Computed properties of MgCd2Zn2O5 (C222)

MgCd2Zn2O5 was built from MgCd2Zn2O5 (I-4m2; itself made from ZnO by substitution) by rearranging the Mg and Cd atoms into a pattern of space group C222.

Structure relaxed by r2SCAN in the program VASP. Also run on that structure: the hybrid HSE06 (VASP). Relaxed separately: PBEsol (VASP).

Computing times, on virtual CPUs of a shared AMD EPYC server
Method | k-points | One run
r2SCAN (VASP) | 5×5×5 | 3.3 min on 12 CPUs
PBEsol (VASP) | 5×5×5 | 4.3 min on 2 CPUs
TPSS (VASP) | 5×5×5 | 8.5 min on 8 CPUs
HSE06 (VASP) | 3×3×3 | 12 min on 16 CPUs
One run is the wall time to compute the 20-atom cell from scratch, at fixed geometry with those k-points, plus any analysis of its bands, orbitals and charges, which differs between methods.

Optical values are for the mean permittivity over polarisations, from direct transitions, broadened by 0.1 eV or more, and lack excitons, local fields and phonons. They have a k-mesh of their own (8×8×8), which can leave them a few per cent off. For HSE06 they come from the transitions of r2SCAN, all moved by the difference between the direct gaps, which can jump by a few tenths of an eV where that gap changes its k-point or its bands. In tests on transparent crystals, the index at 589 nm was typically 11% too high in PBEsol and 6% too high in r2SCAN, and 3 or 4% off with the hybrid HSE06.

data_MgCd2Zn2O5
_symmetry_space_group_name_H-M 'C222'
_symmetry_Int_Tables_number 21
_cell_length_a 4.775
_cell_length_b 23.674
_cell_length_c 4.783
_cell_angle_alpha 90
_cell_angle_beta 90
_cell_angle_gamma 90
loop_
_atom_site_label
_atom_site_fract_x
_atom_site_fract_y
_atom_site_fract_z
O1 0.2296 0.0592 0.2701
O2 0.231 0.1613 0.7282
O3 0.25 0.25 0.2443
Cd1 0 0 0
Cd2 0 0.5 0.5
Zn1 0 0.2934 0.5
Zn2 0 0.2048 0
Mg1 0 0.11 0.5
Cd3 0 0.3896 0

Band gap (eV): r2SCAN gives 0.93, HSE06 gives 2.04, PBEsol gives 0.47
Formation energy (eV/atom): r2SCAN gives −1.695, PBEsol gives −1.523
Volume per atom (Å³): r2SCAN gives 13.52, PBEsol gives 13.47
Reflectance at 589 nm (%): r2SCAN gives 12.8, HSE06 gives 15.5, PBEsol gives 13.8
Refractive index at 589 nm: r2SCAN gives 2.03, HSE06 gives 2.30, PBEsol gives 2.06

In r2SCAN the gap is nearly direct in this ordered cell; the valence edge is mainly O p.

At 0 K, the machine-learned potential MACE-MPA-0 finds no imaginary vibration in a supercell of 80 atoms. In r2SCAN another ordering, of space group C2221, lies 2 meV/atom lower.